Crystal record: SrRu2GeP (I4mm)

The starting structure is a calculated one from the Open Quantum Materials Database.

The geometry is from r2SCAN (our DFT code, 500 eV cutoff) under symmetry constraints. Values from the hybrid HSE06 (our DFT code) follow a separate relaxation.

Computing times, on virtual CPUs of a shared AMD EPYC server
Method | k-points | One run
r2SCAN (our DFT code) | 10×10×10 | 71 s on 1 CPU
SCAN (VASP) | 10×10×10 | not given
MS-PBEl (VASP) | 10×10×10 | not given
HSE06 (our DFT code) | 8×8×8 | 63 s on 4 CPUs
HISS+SOC (our DFT code) | 8×8×8 | 2.7 min on 16 CPUs
PBEsol+DMFT (w2dynamics) | 10×10×10 | not given
One run is the wall time to compute the 5-atom cell from scratch, at fixed geometry with those k-points, plus any analysis of its bands, orbitals and charges, which differs between methods. DMFT's k-points and times are for primitive cells, which can have fewer atoms, and one run covers its bands and all the iterations of its loop.

The formation energy's elemental references include orthorhombic P. The plasma energy is the unscreened one, from the bands' slopes on the Fermi surface, which was sampled on a fine grid of its own, and not on the k-mesh. It is not the plasmon's energy, which is shifted by transitions between bands. Among metals that have been measured, Drude fits to optical data mostly come within 10% of such values for simple and noble metals. They are up to about 40% lower for transition metals and their compounds, and lower still for strongly correlated ones. The mean over directions is a root mean square. The resistivity is only the part that phonons cause in a perfect, ordered crystal, by the Boltzmann equation with harmonic phonons and no thermal expansion. In tests, half of 74 compounds measured 1.1 to 2 times r2SCAN's value, or 1.2 to 2.1 times PBEsol's, in part from their defects. A quarter measured more, carbides often several times as much, and a few about a third less than was computed. The mean over directions is the inverse of the mean conductivity, and is near a polycrystal's value. HSE06 tends to make a metal's bands too wide and its moments too large, so a GGA is often nearer to measurement.

The crystal is tetragonal (I4mm). Its primitive cell in JSON:
{"lattice_angstrom": [[0.0, -4.1682, 0.0], [-4.1682, 0.0, 0.0], [2.0841, -2.0841, -5.3068]], "species": ["P", "Ge", "Sr", "Ru", "Ru"], "fractional": [[0.6473, 0.3527, 0.7053], [0.3598, 0.6402, 0.2805], [0.9998, 0.0002, 0.0005], [0.7415, 0.7585, 0.517], [0.2415, 0.2585, 0.517]]}

Property | Method and value
Formation energy (eV/atom) | r2SCAN gives −0.809, HSE06 gives −0.851
Volume per atom (Å³) | r2SCAN gives 18.44, HSE06 gives 18.19
Resistivity from phonons at 300 K (mean over directions), in μΩ cm | r2SCAN gives 22.7
Drude plasma energy (mean over directions), in eV | r2SCAN gives 3.95

It has no band gap in r2SCAN. It has none in HSE06 or HISS+SOC either. Dynamical mean-field theory (PBEsol+DMFT in w2dynamics; U = 4.7 eV and J = 0.62 eV on Ru d; a static U of 2 eV on P p) describes the paramagnet at 600 K. Such results depend on U and J, and some true Mott insulators stay metals. The paramagnet is a Fermi liquid. It has a mass enhancement of 1.1 and no large unscreened d moment.

At 0 K, r2SCAN finds no imaginary vibration in a supercell of 135 atoms.